Relaxed structures: HfPt4Se10

One point defect at a time was put into HfPt4Se10: Se vacancy (site 1 of 5); Hf-on-Pt antisite (site 1 of 2); Se interstitial. The perfect cell has 45 atoms. Its lattice was held, and the atoms relaxed.

HfPt4Se10 (P-3m1), relaxed in r2SCAN+D3(BJ)-ATM:
{"group": "P-3m1", "cell": {"a": 3.727, "c": 27.917}, "sites": [["Hf", "1b", 0, 0, 0.5], ["Pt", "2c", 0, 0, 0.0958], ["Pt", "2c", 0, 0, 0.2877], ["Se", "2d", "1/3", "2/3", 0.1423], ["Se", "2d", "1/3", "2/3", 0.3344], ["Se", "2d", "1/3", "2/3", 0.5563], ["Se", "2d", "1/3", "2/3", 0.7586], ["Se", "2d", "1/3", "2/3", 0.9508]]}

A neutral Se vacancy (site 1 of 5) in HfPt4Se10 (P-3m1), 45-atom cell, relaxed in r2SCAN+D3(BJ):
{"group": "P31m", "cell": {"a": 6.455, "c": 27.394}, "sites": [["Hf", "3c", 0, 0.6663, 0.5025], ["Pt", "3c", 0, 0.6657, 0.9014], ["Pt", "3c", 0, 0.6666, 0.0941], ["Pt", "3c", 0, 0.6667, 0.2874], ["Pt", "3c", 0, 0.6702, 0.7138], ["Se", "1a", 0, 0, 0.1415], ["Se", "1a", 0, 0, 0.3351], ["Se", "1a", 0, 0, 0.5602], ["Se", "1a", 0, 0, 0.948], ["Se", "2b", "1/3", "2/3", 0.1416], ["Se", "2b", "1/3", "2/3", 0.3351], ["Se", "2b", "1/3", "2/3", 0.5599], ["Se", "2b", "1/3", "2/3", 0.761], ["Se", "2b", "1/3", "2/3", 0.9489], ["Se", "3c", 0, 0.3246, 0.6687], ["Se", "3c", 0, 0.3304, 0.8537], ["Se", "3c", 0, 0.3331, 0.4453], ["Se", "3c", 0, 0.3332, 0.0467], ["Se", "3c", 0, 0.3333, 0.2403]]}

A neutral Se vacancy (site 1 of 5) in HfPt4Se10 (P-3m1), 45-atom cell, relaxed in rVV10:
{"group": "P31m", "cell": {"a": 6.6, "c": 27.166}, "sites": [["Hf", "3c", 0, 0.6658, 0.502], ["Pt", "3c", 0, 0.6654, 0.9021], ["Pt", "3c", 0, 0.6666, 0.0947], ["Pt", "3c", 0, 0.6667, 0.2876], ["Pt", "3c", 0, 0.6708, 0.7129], ["Se", "1a", 0, 0, 0.1434], ["Se", "1a", 0, 0, 0.3365], ["Se", "1a", 0, 0, 0.5609], ["Se", "1a", 0, 0, 0.95], ["Se", "2b", "1/3", "2/3", 0.1435], ["Se", "2b", "1/3", "2/3", 0.3366], ["Se", "2b", "1/3", "2/3", 0.5605], ["Se", "2b", "1/3", "2/3", 0.7614], ["Se", "2b", "1/3", "2/3", 0.951], ["Se", "3c", 0, 0.3233, 0.6666], ["Se", "3c", 0, 0.3305, 0.8529], ["Se", "3c", 0, 0.3328, 0.4437], ["Se", "3c", 0, 0.3333, 0.239], ["Se", "3c", 0, 0.3333, 0.0458]]}

A neutral Se vacancy (site 1 of 5) in HfPt4Se10 (P-3m1), 45-atom cell, relaxed in r2SCAN+D3(BJ)-ATM:
{"group": "P31m", "cell": {"a": 6.455, "c": 27.917}, "sites": [["Hf", "3c", 0, 0.6664, 0.5027], ["Pt", "3c", 0, 0.6659, 0.9004], ["Pt", "3c", 0, 0.6667, 0.0943], ["Pt", "3c", 0, 0.6667, 0.2888], ["Pt", "3c", 0, 0.6698, 0.7128], ["Se", "1a", 0, 0, 0.1409], ["Se", "1a", 0, 0, 0.3356], ["Se", "1a", 0, 0, 0.5593], ["Se", "1a", 0, 0, 0.9464], ["Se", "2b", "1/3", "2/3", 0.1409], ["Se", "2b", "1/3", "2/3", 0.3356], ["Se", "2b", "1/3", "2/3", 0.5591], ["Se", "2b", "1/3", "2/3", 0.7592], ["Se", "2b", "1/3", "2/3", 0.9471], ["Se", "3c", 0, 0.3242, 0.6684], ["Se", "3c", 0, 0.3308, 0.8536], ["Se", "3c", 0, 0.3332, 0.4465], ["Se", "3c", 0, 0.3332, 0.0477], ["Se", "3c", 0, 0.3333, 0.2424]]}

A neutral Hf-on-Pt antisite (site 1 of 2) in HfPt4Se10 (P-3m1), 45-atom cell, relaxed in r2SCAN+D3(BJ):
{"group": "P31m", "cell": {"a": 6.455, "c": 27.394}, "sites": [["Hf", "1a", 0, 0, 0.4937], ["Hf", "1a", 0, 0, 0.7105], ["Hf", "2b", "1/3", "2/3", 0.494], ["Pt", "1a", 0, 0, 0.098], ["Pt", "1a", 0, 0, 0.2846], ["Pt", "1a", 0, 0, 0.9124], ["Pt", "2b", "1/3", "2/3", 0.0979], ["Pt", "2b", "1/3", "2/3", 0.2846], ["Pt", "2b", "1/3", "2/3", 0.7125], ["Pt", "2b", "1/3", "2/3", 0.9113], ["Se", "3c", 0, 0.3323, 0.551], ["Se", "3c", 0, 0.3333, 0.3321], ["Se", "3c", 0, 0.3335, 0.1452], ["Se", "3c", 0, 0.335, 0.9587], ["Se", "3c", 0, 0.3477, 0.7641], ["Se", "3c", 0, 0.6467, 0.6599], ["Se", "3c", 0, 0.666, 0.4367], ["Se", "3c", 0, 0.6666, 0.2377], ["Se", "3c", 0, 0.6669, 0.0508], ["Se", "3c", 0, 0.6697, 0.8642]]}

A neutral Hf-on-Pt antisite (site 1 of 2) in HfPt4Se10 (P-3m1), 45-atom cell, relaxed in rVV10:
{"group": "P31m", "cell": {"a": 6.6, "c": 27.166}, "sites": [["Hf", "1a", 0, 0, 0.4946], ["Hf", "1a", 0, 0, 0.7097], ["Hf", "2b", "1/3", "2/3", 0.4948], ["Pt", "1a", 0, 0, 0.0976], ["Pt", "1a", 0, 0, 0.2856], ["Pt", "1a", 0, 0, 0.9105], ["Pt", "2b", "1/3", "2/3", 0.0976], ["Pt", "2b", "1/3", "2/3", 0.2856], ["Pt", "2b", "1/3", "2/3", 0.7133], ["Pt", "2b", "1/3", "2/3", 0.9094], ["Se", "3c", 0, 0.3322, 0.5527], ["Se", "3c", 0, 0.3333, 0.3343], ["Se", "3c", 0, 0.3334, 0.1462], ["Se", "3c", 0, 0.3348, 0.9582], ["Se", "3c", 0, 0.3438, 0.7658], ["Se", "3c", 0, 0.6485, 0.6592], ["Se", "3c", 0, 0.666, 0.4364], ["Se", "3c", 0, 0.6666, 0.2373], ["Se", "3c", 0, 0.6668, 0.0491], ["Se", "3c", 0, 0.67, 0.8611]]}

A neutral Hf-on-Pt antisite (site 1 of 2) in HfPt4Se10 (P-3m1), 45-atom cell, relaxed in r2SCAN+D3(BJ)-ATM:
{"group": "P31m", "cell": {"a": 6.455, "c": 27.917}, "sites": [["Hf", "1a", 0, 0, 0.4938], ["Hf", "1a", 0, 0, 0.7096], ["Hf", "2b", "1/3", "2/3", 0.4941], ["Pt", "1a", 0, 0, 0.0984], ["Pt", "1a", 0, 0, 0.2858], ["Pt", "1a", 0, 0, 0.9118], ["Pt", "2b", "1/3", "2/3", 0.0983], ["Pt", "2b", "1/3", "2/3", 0.2858], ["Pt", "2b", "1/3", "2/3", 0.7111], ["Pt", "2b", "1/3", "2/3", 0.9109], ["Se", "3c", 0, 0.3325, 0.5501], ["Se", "3c", 0, 0.3333, 0.3324], ["Se", "3c", 0, 0.3335, 0.1448], ["Se", "3c", 0, 0.3349, 0.9574], ["Se", "3c", 0, 0.3489, 0.762], ["Se", "3c", 0, 0.647, 0.6595], ["Se", "3c", 0, 0.6661, 0.4378], ["Se", "3c", 0, 0.6667, 0.2396], ["Se", "3c", 0, 0.6669, 0.0519], ["Se", "3c", 0, 0.6693, 0.8645]]}

A neutral Se interstitial in HfPt4Se10 (P-3m1), 45-atom cell, relaxed in r2SCAN+D3(BJ):
46
Lattice="5.59 3.2274 0 0 -6.4547 0 0 0 -27.3943" pbc="T T T"
Se 0.003 -2.288 -26.262
Se 3.734 -2.284 -26.272
Se 1.876 0.939 -26.262
Pt 1.871 -3.365 -24.981
Pt 0.008 -0.137 -24.981
Pt 3.734 -0.144 -24.972
Se 0.017 -4.448 -23.684
Se 1.861 -1.22 -23.684
Se 3.734 2.007 -23.687
Se 3.734 -2.32 -21.317
Se 1.99 0.856 -21.119
Se 5.479 0.856 -21.119
Pt 1.86 -3.374 -19.944
Pt 0.018 -0.146 -19.944
Pt 3.734 -0.363 -19.766
Se 0.161 -4.542 -18.567
Se 1.718 -1.314 -18.567
Se 3.734 -3.602 -18.335
Se 3.734 0.721 -17.583
Se 1.857 -5.144 -14.888
Se 0.022 -1.916 -14.888
Se 3.734 -1.917 -14.914
Hf 0.005 -6.228 -13.334
Hf 1.873 -3 -13.334
Hf 3.734 0.225 -13.33
Se 0.004 -4.08 -11.769
Se 3.734 -4.08 -11.771
Se 1.874 -0.853 -11.769
Se 1.871 -5.33 -8.954
Se 0.008 -2.103 -8.954
Se 3.734 -2.103 -8.954
Pt 0.008 -6.41 -7.656
Pt 1.871 -3.183 -7.656
Pt 3.734 0.045 -7.656
Se 0.007 -4.262 -6.374
Se 3.734 -4.262 -6.375
Se 1.871 -1.035 -6.374
Se 0.007 -2.197 -3.903
Se 3.734 -2.196 -3.905
Se 1.871 1.031 -3.903
Pt 1.871 -3.276 -2.614
Pt 0.008 -0.049 -2.614
Pt 3.734 -0.049 -2.613
Se 0.008 -4.356 -1.324
Se 1.871 -1.129 -1.324
Se 3.734 2.099 -1.324

A neutral Se interstitial in HfPt4Se10 (P-3m1), 45-atom cell, relaxed in rVV10:
46
Lattice="5.7155 3.2998 0 0 -6.5997 0 0 0 -27.1656" pbc="T T T"
Se 0.003 -2.349 -26.059
Se 3.818 -2.349 -26.069
Se 1.917 0.951 -26.059
Pt 1.912 -3.451 -24.752
Pt 0.009 -0.151 -24.752
Pt 3.818 -0.161 -24.748
Se 0.015 -4.56 -23.433
Se 1.905 -1.26 -23.433
Se 3.818 2.034 -23.434
Se 3.818 -2.4 -21.143
Se 2.024 0.868 -20.948
Se 5.612 0.868 -20.948
Pt 1.902 -3.464 -19.738
Pt 0.019 -0.165 -19.738
Pt 3.818 -0.386 -19.591
Se 0.158 -4.652 -18.334
Se 1.763 -1.352 -18.334
Se 3.818 -3.695 -18.091
Se 3.818 0.7 -17.367
Se 1.893 -5.244 -14.79
Se 0.028 -1.944 -14.79
Se 3.818 -1.945 -14.82
Hf 0.005 -6.359 -13.235
Hf 1.916 -3.059 -13.235
Hf 3.818 0.237 -13.218
Se 0.004 -4.16 -11.65
Se 3.818 -4.159 -11.653
Se 1.916 -0.861 -11.65
Se 1.913 -5.433 -8.949
Se 0.008 -2.133 -8.949
Se 3.818 -2.134 -8.95
Pt 0.008 -6.54 -7.633
Pt 1.913 -3.24 -7.633
Pt 3.818 0.06 -7.633
Se 0.007 -4.344 -6.327
Se 3.818 -4.344 -6.328
Se 1.913 -1.044 -6.327
Se 0.007 -2.242 -3.922
Se 3.818 -2.242 -3.924
Se 1.914 1.058 -3.922
Pt 1.913 -3.347 -2.61
Pt 0.008 -0.047 -2.61
Pt 3.818 -0.048 -2.61
Se 0.007 -4.452 -1.297
Se 1.913 -1.152 -1.297
Se 3.818 2.147 -1.296

A neutral Se interstitial in HfPt4Se10 (P-3m1), 45-atom cell, relaxed in r2SCAN+D3(BJ)-ATM:
46
Lattice="5.5901 3.2275 0 0 -6.4549 0 0 0 -27.917" pbc="T T T"
Se 0.002 -2.285 -26.737
Se 3.734 -2.279 -26.746
Se 1.876 0.943 -26.737
Pt 1.871 -3.36 -25.452
Pt 0.008 -0.132 -25.452
Pt 3.734 -0.138 -25.441
Se 0.018 -4.442 -24.15
Se 1.861 -1.215 -24.15
Se 3.734 2.015 -24.153
Se 3.734 -2.307 -21.681
Se 1.995 0.858 -21.48
Se 5.474 0.858 -21.48
Pt 1.86 -3.368 -20.305
Pt 0.019 -0.141 -20.305
Pt 3.734 -0.357 -20.113
Se 0.164 -4.538 -18.927
Se 1.715 -1.31 -18.927
Se 3.734 -3.595 -18.696
Se 3.734 0.734 -17.924
Se 3.734 -1.925 -15.168
Se 1.86 -5.151 -15.145
Se 0.018 -1.924 -15.145
Hf 0.006 -6.235 -13.586
Hf 1.873 -3.008 -13.586
Hf 3.734 0.218 -13.583
Se 0.005 -4.085 -12.019
Se 3.734 -4.085 -12.02
Se 1.874 -0.858 -12.019
Se 1.871 -5.335 -9.125
Se 0.008 -2.108 -9.125
Se 3.734 -2.108 -9.125
Pt 0.008 -6.414 -7.824
Pt 1.871 -3.187 -7.824
Pt 3.734 0.04 -7.824
Se 0.007 -4.266 -6.538
Se 3.734 -4.266 -6.538
Se 1.871 -1.039 -6.538
Se 0.007 -2.199 -3.962
Se 3.734 -2.198 -3.964
Se 1.871 1.028 -3.962
Pt 1.871 -3.278 -2.669
Pt 0.008 -0.05 -2.669
Pt 3.734 -0.051 -2.668
Se 0.008 -4.357 -1.375
Se 1.87 -1.13 -1.375
Se 3.734 2.099 -1.375
